Relaxed structures: Ti2Ag5

Films of Ti2Ag5 with (110) faces were cut to different thicknesses. Each has the bulk's composition, and bare surfaces. Indices refer to the conventional cell of the ordered crystal (I4/mmm). On the cubic axes of the simpler crystal in which Ti and Ag aren't told apart, (110) is of the type {100}. The in-plane lattice was held at the bulk's, and all atoms relaxed.

Ti2Ag5 (I4/mmm), relaxed in PBEsol:
{"group": "I4/mmm", "cell": {"a": 2.892, "c": 27.85}, "sites": [["Ag", "2a", 0, 0, 0], ["Ag", "4e", 0, 0, 0.1434], ["Ag", "4e", 0, 0, 0.4286], ["Ti", "4e", 0, 0, 0.2835]]}

The (110) surface of Ti2Ag5 (I4/mmm), 4.1 Å film, relaxed in r2SCAN:
14
Lattice="4.1317 0 0 -2.0658 14.0964 0 0 0 15.0445" pbc="T T F"
Ag 2.066 0 6.522
Ag 0 2.01 6.513
Ag 2.066 4.011 6.514
Ag 0 10.085 6.514
Ag 2.066 12.086 6.513
Ti 0 6.057 6.623
Ti 2.066 8.04 6.623
Ti 2.066 6.057 8.422
Ti 0 8.04 8.422
Ag 0 0 8.523
Ag 2.066 2.01 8.531
Ag 0 4.011 8.531
Ag 2.066 10.085 8.531
Ag 0 12.086 8.531

The (110) surface of Ti2Ag5 (I4/mmm), 4.1 Å film, relaxed in PBEsol:
14
Lattice="4.0894 0 0 -2.0447 13.9238 0 0 0 15.0445" pbc="T T F"
Ag 2.045 0 6.531
Ag 0 1.988 6.53
Ag 2.045 3.97 6.524
Ag 0 9.953 6.524
Ag 2.045 11.936 6.53
Ti 0 5.987 6.621
Ti 2.045 7.937 6.621
Ti 2.045 5.987 8.424
Ti 0 7.937 8.424
Ag 0 0 8.514
Ag 2.045 1.988 8.514
Ag 0 3.97 8.521
Ag 2.045 9.953 8.521
Ag 0 11.936 8.514

The (110) surface of Ti2Ag5 (I4/mmm), 6.1 Å film, relaxed in r2SCAN:
21
Lattice="4.1317 0 0 -2.0658 14.0964 0 0 0 17.089" pbc="T T F"
Ag 2.066 0 6.485
Ag 0 1.992 6.462
Ag 2.066 4.015 6.516
Ag 0 10.081 6.516
Ag 2.066 12.104 6.462
Ti 0 6.03 6.689
Ti 2.066 8.067 6.689
Ag 0 0 8.545
Ag 2.066 1.97 8.545
Ag 0 3.937 8.545
Ti 2.066 6.075 8.545
Ti 0 8.022 8.545
Ag 2.066 10.159 8.545
Ag 0 12.126 8.545
Ti 0 6.03 10.4
Ti 2.066 8.067 10.4
Ag 2.066 0 10.604
Ag 0 1.992 10.627
Ag 2.066 4.015 10.573
Ag 0 10.081 10.573
Ag 2.066 12.104 10.627

The (110) surface of Ti2Ag5 (I4/mmm), 6.1 Å film, relaxed in PBEsol:
21
Lattice="4.0894 0 0 -2.0447 13.9238 0 0 0 17.089" pbc="T T F"
Ag 2.045 0 6.513
Ag 0 1.961 6.489
Ag 2.045 3.961 6.533
Ag 0 9.963 6.533
Ag 2.045 11.963 6.489
Ti 0 5.959 6.699
Ti 2.045 7.965 6.699
Ag 0 0 8.545
Ag 2.045 1.953 8.545
Ag 0 3.894 8.545
Ti 2.045 5.987 8.545
Ti 0 7.937 8.545
Ag 2.045 10.029 8.545
Ag 0 11.971 8.545
Ti 0 5.959 10.39
Ti 2.045 7.965 10.39
Ag 2.045 0 10.576
Ag 0 1.961 10.6
Ag 2.045 3.961 10.556
Ag 0 9.963 10.556
Ag 2.045 11.963 10.6

The (110) surface of Ti2Ag5 (I4/mmm), 8.2 Å film, relaxed in r2SCAN:
28
Lattice="4.1317 0 0 -2.0658 14.0964 0 0 0 19.1336" pbc="T T F"
Ag 2.066 0 6.432
Ag 0 2.01 6.442
Ag 2.066 12.086 6.442
Ag 2.066 4.038 6.521
Ag 0 10.058 6.521
Ti 0 6.046 6.654
Ti 2.066 8.05 6.654
Ag 0 0 8.497
Ag 2.066 1.966 8.511
Ag 0 3.977 8.545
Ti 2.066 6.092 8.546
Ti 0 8.005 8.546
Ag 2.066 10.119 8.545
Ag 0 12.131 8.511
Ag 2.066 0 10.637
Ag 0 1.966 10.623
Ag 2.066 3.977 10.589
Ti 0 6.092 10.588
Ti 2.066 8.005 10.588
Ag 0 10.119 10.589
Ag 2.066 12.131 10.623
Ti 2.066 6.046 12.48
Ti 0 8.05 12.48
Ag 0 4.038 12.613
Ag 2.066 10.058 12.613
Ag 0 0 12.701
Ag 2.066 2.01 12.691
Ag 0 12.086 12.691

The (110) surface of Ti2Ag5 (I4/mmm), 8.2 Å film, relaxed in PBEsol:
28
Lattice="4.0894 0 0 -2.0447 13.9238 0 0 0 19.1336" pbc="T T F"
Ag 2.045 0 6.479
Ag 0 1.98 6.486
Ag 2.045 3.983 6.548
Ag 0 9.941 6.548
Ag 2.045 11.943 6.486
Ti 0 5.969 6.662
Ti 2.045 7.955 6.662
Ag 0 0 8.517
Ag 2.045 1.95 8.525
Ti 2.045 6.015 8.545
Ti 0 7.909 8.545
Ag 0 11.973 8.525
Ag 0 3.939 8.554
Ag 2.045 9.985 8.554
Ag 2.045 0 10.617
Ag 0 1.95 10.608
Ag 2.045 3.939 10.579
Ti 0 6.015 10.589
Ti 2.045 7.909 10.589
Ag 0 9.985 10.579
Ag 2.045 11.973 10.608
Ti 2.045 5.969 12.471
Ti 0 7.955 12.471
Ag 2.045 1.98 12.647
Ag 0 3.983 12.586
Ag 2.045 9.941 12.586
Ag 0 11.943 12.647
Ag 0 0 12.654

The (110) surface of Ti2Ag5 (I4/mmm), 10.2 Å film, relaxed in r2SCAN:
35
Lattice="4.1317 0 0 -2.0658 14.0964 0 0 0 21.1781" pbc="T T F"
Ag 2.066 0 6.426
Ag 0 2.044 6.44
Ag 2.066 12.053 6.44
Ag 2.066 4.065 6.521
Ag 0 10.031 6.521
Ti 0 6.051 6.64
Ti 2.066 8.045 6.64
Ag 0 0 8.452
Ag 2.066 1.982 8.489
Ag 0 3.999 8.546
Ti 2.066 6.1 8.548
Ti 0 7.996 8.548
Ag 2.066 10.098 8.546
Ag 0 12.115 8.489
Ag 2.066 0 10.589
Ag 0 1.963 10.589
Ag 2.066 3.994 10.589
Ti 0 6.096 10.589
Ti 2.066 8.001 10.589
Ag 0 10.102 10.589
Ag 2.066 12.133 10.589
Ag 0 3.999 12.632
Ti 2.066 6.1 12.631
Ti 0 7.996 12.631
Ag 2.066 10.098 12.632
Ag 0 0 12.726
Ag 2.066 1.982 12.689
Ag 0 12.115 12.689
Ti 0 6.051 14.538
Ti 2.066 8.045 14.538
Ag 0 2.044 14.738
Ag 2.066 4.065 14.657
Ag 0 10.031 14.657
Ag 2.066 12.053 14.738
Ag 2.066 0 14.752

The (110) surface of Ti2Ag5 (I4/mmm), 10.2 Å film, relaxed in PBEsol:
35
Lattice="4.0894 0 0 -2.0447 13.9238 0 0 0 21.1781" pbc="T T F"
Ag 2.045 0 6.49
Ag 0 2.006 6.497
Ag 2.045 11.917 6.497
Ag 2.045 4.007 6.556
Ag 0 9.916 6.556
Ti 0 5.977 6.661
Ti 2.045 7.947 6.661
Ag 0 0 8.493
Ag 2.045 1.967 8.518
Ag 0 11.957 8.518
Ag 0 3.957 8.563
Ti 2.045 6.019 8.558
Ti 0 7.905 8.558
Ag 2.045 9.967 8.563
Ag 2.045 0 10.589
Ag 0 1.947 10.589
Ag 2.045 3.954 10.589
Ti 0 6.019 10.589
Ti 2.045 7.905 10.589
Ag 0 9.97 10.589
Ag 2.045 11.977 10.589
Ag 0 3.957 12.615
Ti 2.045 6.019 12.62
Ti 0 7.905 12.62
Ag 2.045 9.967 12.615
Ag 0 0 12.685
Ag 2.045 1.967 12.66
Ag 0 11.957 12.66
Ti 0 5.977 14.517
Ti 2.045 7.947 14.517
Ag 2.045 4.007 14.622
Ag 0 9.916 14.622
Ag 2.045 0 14.688
Ag 0 2.006 14.681
Ag 2.045 11.917 14.681
